Relaxed structures: InCu3O2

Films of InCu3O2 were cut with (010) or (110) faces. Each has the bulk's composition, and bare surfaces. Indices refer to the conventional cell of the ordered crystal (Cmce). The in-plane lattice was held at the bulk's, and all atoms relaxed.

InCu3O2 (Cmce), relaxed in r2SCAN:
{"group": "Cmce", "cell": {"a": 5.898, "b": 7.305, "c": 8.83}, "sites": [["Cu", "4b", 0, 0, 0.5], ["Cu", "8e", 0.25, 0.1791, 0.75], ["In", "4a", 0, 0, 0], ["O", "8f", 0, 0.1961, 0.6281]]}

InCu3O2 (Cmce), relaxed in r2SCAN+rVV10:
{"group": "Cmce", "cell": {"a": 5.868, "b": 7.341, "c": 8.643}, "sites": [["Cu", "4b", 0, 0, 0.5], ["Cu", "8e", 0.25, 0.1825, 0.75], ["In", "4a", 0, 0, 0], ["O", "8f", 0, 0.2001, 0.6248]]}

The (010) surface of InCu3O2 (Cmce), 11.0 Å film, relaxed in r2SCAN:
36
Lattice="8.8306 0 0 0 5.8978 0 0 0 23.29" pbc="T T F"
O 7.648 0 6.747
O 5.598 2.949 6.747
Cu 6.623 1.474 6.916
Cu 6.623 4.423 6.916
In 4.407 0 8.074
In 0.008 2.949 8.074
Cu 8.762 0 8.157
Cu 4.484 2.949 8.157
Cu 2.208 1.474 9.438
Cu 2.208 4.423 9.438
O 1.137 0 9.526
O 3.278 2.949 9.526
O 5.503 0 10.149
O 7.743 2.949 10.149
Cu 6.623 1.474 10.211
Cu 6.623 4.423 10.211
In 0 0 11.645
Cu 4.415 0 11.645
Cu 0 2.949 11.645
In 4.415 2.949 11.645
O 3.328 0 13.141
Cu 2.208 1.474 13.079
O 1.087 2.949 13.141
Cu 2.208 4.423 13.079
O 7.693 0 13.764
O 5.553 2.949 13.764
Cu 6.623 1.474 13.852
Cu 6.623 4.423 13.852
Cu 0.069 0 15.133
Cu 4.347 2.949 15.133
In 4.423 0 15.216
In 8.823 2.949 15.216
Cu 2.208 1.474 16.374
Cu 2.208 4.423 16.374
O 1.183 0 16.543
O 3.233 2.949 16.543

The (010) surface of InCu3O2 (Cmce), 11.0 Å film, relaxed in PBEsol:
36
Lattice="8.6567 0 0 0 5.8493 0 0 0 23.29" pbc="T T F"
O 7.526 0 6.676
O 5.459 2.925 6.676
Cu 6.493 1.462 6.881
Cu 6.493 4.387 6.881
In 4.292 0 8.039
In 0.036 2.925 8.039
Cu 8.567 0 8.137
Cu 4.418 2.925 8.137
Cu 2.164 1.462 9.432
Cu 2.164 4.387 9.432
O 1.086 0 9.526
O 3.243 2.925 9.526
O 5.37 0 10.127
O 7.615 2.925 10.127
Cu 6.493 1.462 10.168
Cu 6.493 4.387 10.168
In 0 0 11.645
Cu 4.328 0 11.645
Cu 0 2.925 11.645
In 4.328 2.925 11.645
Cu 2.164 1.462 13.122
Cu 2.164 4.387 13.122
O 3.286 0 13.163
O 1.042 2.925 13.163
O 7.571 0 13.764
O 5.414 2.925 13.764
Cu 6.493 1.462 13.858
Cu 6.493 4.387 13.858
Cu 0.089 0 15.153
Cu 4.239 2.925 15.153
In 4.365 0 15.251
In 8.62 2.925 15.251
Cu 2.164 1.462 16.409
Cu 2.164 4.387 16.409
O 1.131 0 16.614
O 3.198 2.925 16.614

The (010) surface of InCu3O2 (Cmce), 11.0 Å film, relaxed in r2SCAN+rVV10:
36
Lattice="8.6439 0 0 0 5.8676 0 0 0 23.29" pbc="T T F"
O 7.513 0 6.688
O 5.453 2.934 6.688
Cu 6.483 1.467 6.87
Cu 6.483 4.401 6.87
In 4.28 0 8.034
In 0.042 2.934 8.034
Cu 8.568 0 8.139
Cu 4.398 2.934 8.139
O 1.086 0 9.541
Cu 2.161 1.467 9.459
O 3.236 2.934 9.541
Cu 2.161 4.401 9.459
O 5.355 0 10.111
O 7.611 2.934 10.111
Cu 6.483 1.467 10.173
Cu 6.483 4.401 10.173
In 0 0 11.645
Cu 4.322 0 11.645
Cu 0 2.934 11.645
In 4.322 2.934 11.645
Cu 2.161 1.467 13.117
Cu 2.161 4.401 13.117
O 3.289 0 13.179
O 1.033 2.934 13.179
O 7.558 0 13.749
O 5.408 2.934 13.749
Cu 6.483 1.467 13.831
Cu 6.483 4.401 13.831
Cu 0.076 0 15.151
Cu 4.246 2.934 15.151
In 4.364 0 15.256
In 8.602 2.934 15.256
Cu 2.161 1.467 16.42
Cu 2.161 4.401 16.42
O 1.131 0 16.602
O 3.191 2.934 16.602

The (110) surface of InCu3O2 (Cmce), 11.4 Å film, relaxed in r2SCAN:
30
Lattice="8.8306 0 0 0 4.6942 0 0 0 23.9814" pbc="T T F"
O 6.339 0.723 7.387
In 8.524 0.978 7.441
Cu 4.807 1.678 7.776
Cu 1.877 3.951 7.801
O 3.147 2.53 8.011
Cu 6.721 3.836 8.257
O 7.954 2.563 8.918
Cu 2.267 1.407 9.177
In 4.366 4.011 9.638
Cu 0.236 3.832 9.708
Cu 6.697 1.826 10.07
O 1.243 0.498 10.448
O 5.533 0.935 11.17
Cu 2.26 4.177 11.586
In 0 2.119 11.991
Cu 4.415 2.119 11.991
Cu 6.571 0.06 12.395
O 3.298 3.302 12.811
O 7.588 3.739 13.533
Cu 2.134 2.411 13.911
In 4.464 0.227 14.343
Cu 8.595 0.405 14.273
Cu 6.564 2.83 14.804
O 0.876 1.674 15.064
Cu 2.109 0.401 15.724
O 5.684 1.708 15.97
Cu 6.954 0.287 16.18
Cu 4.024 2.56 16.206
In 0.307 3.259 16.541
O 2.492 3.514 16.595

The (110) surface of InCu3O2 (Cmce), 11.4 Å film, relaxed in PBEsol:
30
Lattice="8.6567 0 0 0 4.6999 0 0 0 23.9814" pbc="T T F"
O 6.254 0.695 7.374
In 8.437 0.944 7.507
Cu 4.769 1.682 7.818
Cu 1.87 3.944 7.85
O 3.096 2.499 7.982
Cu 6.594 3.827 8.276
O 7.821 2.557 8.944
Cu 2.236 1.416 9.193
In 4.268 3.996 9.654
Cu 0.244 3.836 9.755
Cu 6.52 1.834 10.049
O 1.216 0.53 10.484
O 5.389 0.909 11.153
Cu 2.212 4.2 11.62
In 0 2.121 11.991
Cu 4.328 2.121 11.991
Cu 6.444 0.043 12.362
O 3.267 3.334 12.829
O 7.44 3.713 13.498
Cu 2.137 2.408 13.933
Cu 8.413 0.407 14.227
In 4.389 0.247 14.328
Cu 6.421 2.826 14.789
O 0.836 1.685 15.037
Cu 2.063 0.416 15.705
O 5.56 1.743 16
Cu 6.787 0.299 16.131
Cu 3.887 2.561 16.163
In 0.22 3.298 16.474
O 2.403 3.547 16.608

The (110) surface of InCu3O2 (Cmce), 11.4 Å film, relaxed in r2SCAN+rVV10:
30
Lattice="8.6439 0 0 0 4.6989 0 0 0 23.9814" pbc="T T F"
O 6.218 0.709 7.37
In 8.379 0.965 7.457
Cu 4.707 1.682 7.776
Cu 1.825 3.989 7.779
O 3.064 2.553 8.01
Cu 6.566 3.82 8.25
O 7.81 2.552 8.909
Cu 2.219 1.431 9.202
Cu 0.233 3.837 9.734
In 4.259 3.998 9.655
Cu 6.543 1.827 10.054
O 1.206 0.521 10.478
O 5.388 0.913 11.143
Cu 2.21 4.203 11.621
In 0 2.121 11.991
Cu 4.322 2.121 11.991
Cu 6.433 0.039 12.36
O 3.256 3.329 12.838
O 7.438 3.721 13.504
Cu 2.101 2.415 13.927
Cu 8.411 0.405 14.248
In 4.385 0.244 14.326
Cu 6.425 2.81 14.78
O 0.833 1.69 15.073
Cu 2.078 0.422 15.731
O 5.58 1.688 15.971
Cu 6.819 0.252 16.203
Cu 3.937 2.56 16.205
In 0.265 3.277 16.524
O 2.426 3.533 16.611
